Relaxed structures: AlBN2

In AlBN2, every Al atom was replaced by Sc, In or Sb. Each began in the structure of AlBN2, and the atoms and the lattice relaxed within its symmetry.

SbBN2 (P3m1), held on the lattice of AlBN2, relaxed in PBEsol (VASP):
{"group": "P3m1", "cell": {"a": 2.851, "c": 4.665}, "sites": [["B", "1a", 0, 0, 0.9889], ["N", "1a", 0, 0, 0.2857], ["N", "1c", "2/3", "1/3", 0.9468], ["Sb", "1c", "2/3", "1/3", 0.5286]]}
